Relaxed structures: Na2CoAlO4

In Na2CoAlO4, a fraction x of the Na atoms was replaced by Li. Every composition used one cell of 8 atoms with 2 of these sites, and the atoms and the lattice relaxed.

NaLiCoAlO4 (Cm), relaxed in PBE (CP2K):
{"group": "Cm", "cell": {"a": 10.285, "b": 2.877, "c": 4.983, "beta": 99.09}, "sites": [["Al", "2a", 0.0004, 0.5, 0.9966], ["Co", "2a", 0.4994, 0.5, 0.5], ["Li", "2a", 0.2388, 0.5, 0.7479], ["Na", "2a", 0.2554, 0, 0.258], ["O", "2a", 0.098, 0.5, 0.367], ["O", "2a", 0.1054, 0, 0.8646], ["O", "2a", 0.3997, 0, 0.6445], ["O", "2a", 0.4028, 0.5, 0.1214]]}

Li2CoAlO4 (C2/m), relaxed in PBEsol (VASP):
{"group": "C2/m", "cell": {"a": 9.53, "b": 2.804, "c": 4.835, "beta": 99.65}, "sites": [["Al", "2b", 0, 0.5, 0], ["Co", "2c", 0, 0, 0.5], ["Li", "4i", 0.2431, 0.5, 0.7439], ["O", "4i", 0.1082, 0.5, 0.3679], ["O", "4i", 0.1099, 0, 0.8737]]}

Li2CoAlO4 (C2/m), relaxed in PBE (CP2K):
{"group": "C2/m", "cell": {"a": 9.67, "b": 2.833, "c": 4.894, "beta": 99.77}, "sites": [["Al", "2b", 0, 0.5, 0], ["Co", "2c", 0, 0, 0.5], ["Li", "4i", 0.2432, 0.5, 0.7449], ["O", "4i", 0.1081, 0.5, 0.3658], ["O", "4i", 0.109, 0, 0.8753]]}
